Relaxed structures: RbCdInCl6

One point defect at a time was put into RbCdInCl6: Cl vacancy; Cl interstitial; H interstitial. The perfect cell has 27 atoms. Its lattice was held, and the atoms relaxed.

RbCdInCl6 (P312), relaxed in HSE06:
{"group": "P312", "cell": {"a": 6.759, "c": 7.334}, "sites": [["Cd", "1d", "1/3", "2/3", 0.5], ["Cl", "6l", 0.3782, 0.0125, 0.6999], ["In", "1f", "2/3", "1/3", 0.5], ["Rb", "1a", 0, 0, 0]]}

A neutral Cl vacancy in RbCdInCl6 (P312), 27-atom cell, spin-polarized, relaxed in HSE06:
26
Lattice="6.7588 0 7.3337 -3.3794 5.8533 7.3337 -3.3794 -5.8533 7.3337" pbc="T T T"
Cl -1.147 -2.145 5.116
Cl -1.326 2.178 5.235
Rb -3.328 -5.79 7.314
Rb -0.13 -0.121 7.381
Cl -2.15 -3.537 9.428
Cl 1.463 1.883 9.398
Cl 1.258 -2.246 9.507
Cl -2.231 3.637 9.458
Cl 4.398 0.041 9.64
Cl -2.486 0.126 9.583
Cd 0.098 3.614 10.651
In -0.036 -3.872 11.025
Cd -3.376 -1.921 11.044
In 3.457 1.921 11.037
In -3.399 1.991 10.997
Cd 3.357 -1.962 11.055
Cl 2.114 3.643 12.349
Cl -1.285 2.338 12.424
Cl -4.2 0.149 12.511
Cl 2.504 0.103 12.494
Cl 2.126 -3.607 12.619
Cl -1.329 -2.178 12.615
Rb -0.065 0.028 14.673
Cl -2.627 -0.137 16.792
Cl 1.167 -2.169 16.945
Cl 1.29 2.12 16.903

A neutral Cl vacancy in RbCdInCl6 (P312), 27-atom cell, spin-polarized, relaxed in PBEsol:
26
Lattice="6.674 0 7.242 -3.337 5.7798 7.242 -3.337 -5.7798 7.242" pbc="T T T"
Cl -1.171 -2.122 5.088
Cl -1.307 2.16 5.2
Rb -3.288 -5.72 7.214
Rb -0.113 -0.108 7.271
Cl -2.139 -3.495 9.278
Cl 1.253 -2.196 9.346
Cl 1.434 1.864 9.261
Cl -2.209 3.623 9.347
Cl 4.369 0.033 9.505
Cl -2.405 0.114 9.478
Cd 0.091 3.579 10.53
In -0.03 -3.842 10.861
Cd -3.326 -1.903 10.912
Cd 3.308 -1.936 10.897
In 3.411 1.905 10.895
In -3.357 1.963 10.878
Cl 2.076 3.63 12.211
Cl 2.45 0.09 12.344
Cl -1.263 2.338 12.316
Cl -4.132 0.122 12.398
Cl 2.098 -3.576 12.461
Cl -1.324 -2.206 12.498
Rb -0.068 0.019 14.466
Cl -2.586 -0.137 16.536
Cl 1.16 -2.107 16.721
Cl 1.261 2.069 16.679

A neutral Cl vacancy in RbCdInCl6 (P312), 27-atom cell, spin-polarized, relaxed in r2SCAN:
26
Lattice="6.7116 0 7.3103 -3.3558 5.8124 7.3103 -3.3558 -5.8124 7.3103" pbc="T T T"
Cl -1.179 -2.137 5.127
Cl -1.301 2.158 5.217
Rb -0.063 -0.124 7.324
Cl -2.146 -3.551 9.389
Cl 1.425 1.877 9.378
Cl 1.199 -2.245 9.502
Cl -2.229 3.675 9.468
Cl 4.372 0.028 9.591
Cl -2.413 0.141 9.552
Cd 0.095 3.634 10.647
In -0.061 -3.916 11.014
Cd 3.308 -1.957 11.009
Cd -3.341 -1.903 10.987
In 3.432 1.914 10.991
In -3.376 1.981 10.976
Cl 2.112 3.659 12.321
Cl -1.272 2.337 12.424
Cl -4.178 0.128 12.478
Cl 2.467 0.101 12.456
Cl 2.099 -3.625 12.578
Cl -1.295 -2.152 12.561
Rb -6.662 0.038 14.593
Rb -0.046 0.041 14.604
Cl -2.571 -0.121 16.69
Cl 1.272 2.088 16.839
Cl 1.157 -2.129 16.867

A neutral Cl interstitial in RbCdInCl6 (P312), 27-atom cell, spin-polarized, relaxed in HSE06:
28
Lattice="6.7588 0 7.3337 -3.3794 5.8533 7.3337 -3.3794 -5.8533 7.3337" pbc="T T T"
Cl 2.44 0.185 5.098
Cl -1.249 -2.206 5.164
Cl -1.294 2.201 5.152
Rb -0.04 0.026 7.33
Rb 6.721 0.029 7.347
Cl 1.626 2.971 7.347
Cl 1.243 -2.256 9.422
Cl -2.1 -3.681 9.482
Cl -2.601 0.133 9.483
Cl 4.201 0.119 9.593
Cl -2.215 3.68 9.581
Cl 1.138 1.92 9.874
In -0.003 -3.885 10.901
Cd -3.453 -1.904 10.925
Cd 3.346 -1.925 11.014
In -3.427 1.985 11.014
In 3.369 1.955 11.127
Cd -0.072 3.953 11.102
Cl -1.087 -1.935 12.154
Cl 2.003 -3.688 12.434
Cl -4.288 0.089 12.447
Cl -1.409 2.197 12.544
Cl 2.144 3.67 12.546
Cl 2.581 0.062 12.605
Rb -0.036 0.033 14.698
Cl 1.066 -2.195 16.93
Cl -2.547 0.03 16.875
Cl 1.292 2.196 16.863

A neutral Cl interstitial in RbCdInCl6 (P312), 27-atom cell, spin-polarized, relaxed in PBEsol:
28
Lattice="6.674 0 7.242 -3.337 5.7798 7.242 -3.337 -5.7798 7.242" pbc="T T T"
Cl -1.235 -2.157 5.118
Cl 2.404 0.172 5.064
Cl -1.26 2.179 5.112
Rb -0.023 0.053 7.235
Rb 6.639 0.027 7.255
Cl 1.602 2.935 7.255
Cl 1.228 -2.205 9.291
Cl -2.553 0.118 9.346
Cl -2.094 -3.642 9.357
Cl 4.16 0.104 9.448
Cl -2.181 3.648 9.437
Cl 1.097 1.876 9.74
In 0 -3.841 10.769
Cd -3.413 -1.879 10.79
Cd 3.304 -1.901 10.876
In -3.384 1.961 10.876
In 3.332 1.931 10.983
Cd -0.073 3.906 10.962
Cl -1.07 -1.878 12.012
Cl 1.996 -3.645 12.304
Cl -4.244 0.075 12.314
Cl -1.372 2.162 12.406
Cl 2.113 3.645 12.395
Cl 2.53 0.049 12.46
Rb -0.052 0.004 14.516
Cl -2.511 0.012 16.639
Cl 1.256 2.158 16.633
Cl 1.059 -2.158 16.688

A neutral Cl interstitial in RbCdInCl6 (P312), 27-atom cell, spin-polarized, relaxed in r2SCAN:
28
Lattice="6.7116 0 7.3103 -3.3558 5.8124 7.3103 -3.3558 -5.8124 7.3103" pbc="T T T"
Cl 2.395 0.185 5.089
Cl -1.265 2.17 5.142
Cl -1.231 -2.165 5.153
Rb -0.034 0.033 7.312
Rb 6.675 0.028 7.323
Cl 1.598 2.959 7.323
Cl -2.098 -3.665 9.444
Cl 1.237 -2.227 9.377
Cl -2.569 0.126 9.439
Cl 4.19 0.115 9.545
Cl -2.201 3.67 9.534
Cl 1.1 1.862 9.855
In -0.001 -3.857 10.868
Cd -3.429 -1.891 10.894
Cd 3.322 -1.911 10.978
In -3.402 1.971 10.978
In 3.346 1.94 11.089
Cd -0.071 3.926 11.063
Cl -1.057 -1.873 12.102
Cl 2.001 -3.676 12.412
Cl -4.272 0.081 12.423
Cl -1.388 2.172 12.518
Cl 2.131 3.66 12.513
Cl 2.553 0.053 12.58
Rb -0.04 0.023 14.645
Cl -2.506 0.021 16.815
Cl 1.266 2.159 16.804
Cl 1.043 -2.156 16.868

A neutral H interstitial in RbCdInCl6 (P312), 27-atom cell, spin-polarized, relaxed in HSE06:
28
Lattice="6.7588 0 7.3337 -3.3794 5.8533 7.3337 -3.3794 -5.8533 7.3337" pbc="T T T"
Rb -0.051 -0.018 0.126
Cl -1.173 -2.166 5.067
Cl 2.314 0.32 5.336
Cl -1.194 2.337 5.516
Rb -0.294 -0.227 7.364
Cl 1.509 2.271 8.517
H 2.497 1.424 8.672
Cl 4.03 0.046 9.421
Cl 1.206 -2.291 9.482
Cl -2.075 -3.723 9.627
Cl -2.501 0.093 9.616
Cl -2.059 3.61 9.636
Cd 3.344 -1.929 10.992
In -3.397 1.939 11.039
In -0.007 -3.847 11.054
Cd -3.364 -1.916 11.129
In 3.479 1.993 11.406
Cd -0.24 4.115 11.414
Cl -1.071 -1.994 12.396
Cl 2.075 -3.767 12.456
Cl -4.302 0.135 12.542
Cl -1.371 2.099 12.586
Cl 1.873 3.69 12.739
Cl 2.676 -0.155 12.786
Rb 0.04 -0.053 14.835
Cl 1.36 2.187 16.854
Cl 1.318 -2.17 16.995
Cl -2.575 -0.015 17.076

A neutral H interstitial in RbCdInCl6 (P312), 27-atom cell, spin-polarized, relaxed in PBEsol:
28
Lattice="6.674 0 7.242 -3.337 5.7798 7.242 -3.337 -5.7798 7.242" pbc="T T T"
Rb -0.046 -0.017 0.117
Cl -1.138 -2.034 4.931
Cl 2.305 0.283 5.292
Cl -1.149 2.383 5.536
Rb -0.261 -0.181 7.269
Cl 1.479 2.163 8.636
H 2.485 1.243 8.753
Cl 3.922 0.054 9.205
Cl 1.175 -2.266 9.326
Cl -1.999 3.556 9.434
Cl -2.094 -3.699 9.526
Cl -2.487 0.064 9.457
Cd 3.281 -1.901 10.827
In -0.01 -3.813 10.92
In -3.358 1.937 10.859
Cd -3.317 -1.876 11.018
Cd -0.221 4.041 11.221
In 3.458 2.001 11.28
Cl 2.091 -3.739 12.293
Cl -1.047 -1.956 12.273
Cl -4.285 0.173 12.381
Cl -1.341 2.066 12.41
Cl 2.589 -0.16 12.595
Cl 1.856 3.651 12.589
Rb 0.031 -0.052 14.651
Cl 1.327 2.201 16.572
Cl 1.302 -2.128 16.774
Cl -2.527 -0.032 16.822

A neutral H interstitial in RbCdInCl6 (P312), 27-atom cell, spin-polarized, relaxed in r2SCAN:
28
Lattice="6.7116 0 7.3103 -3.3558 5.8124 7.3103 -3.3558 -5.8124 7.3103" pbc="T T T"
Rb -0.04 -0.016 0.154
Cl -1.101 -2.104 5.013
Cl 2.293 0.29 5.333
Cl -1.214 2.289 5.49
Rb -0.272 -0.217 7.355
Cl 1.464 2.336 8.459
H 2.462 1.499 8.61
Cl 3.988 0.072 9.394
Cl 1.195 -2.258 9.466
Cl -2.513 0.047 9.544
Cl -2.077 -3.721 9.609
Cl -2.006 3.566 9.553
In -0.002 -3.827 11.042
Cd 3.333 -1.912 10.975
In -3.362 1.913 10.971
Cd -3.364 -1.921 11.104
In 3.393 1.974 11.372
Cd -0.203 4.059 11.355
Cl 2.088 -3.757 12.444
Cl -1.068 -1.965 12.373
Cl -4.299 0.139 12.501
Cl -1.311 2.018 12.496
Cl 2.676 -0.172 12.801
Cl 1.864 3.684 12.774
Rb 0.026 -0.053 14.79
Cl 1.336 2.182 16.775
Cl 1.258 -2.147 16.953
Cl -2.515 -0.02 17.024
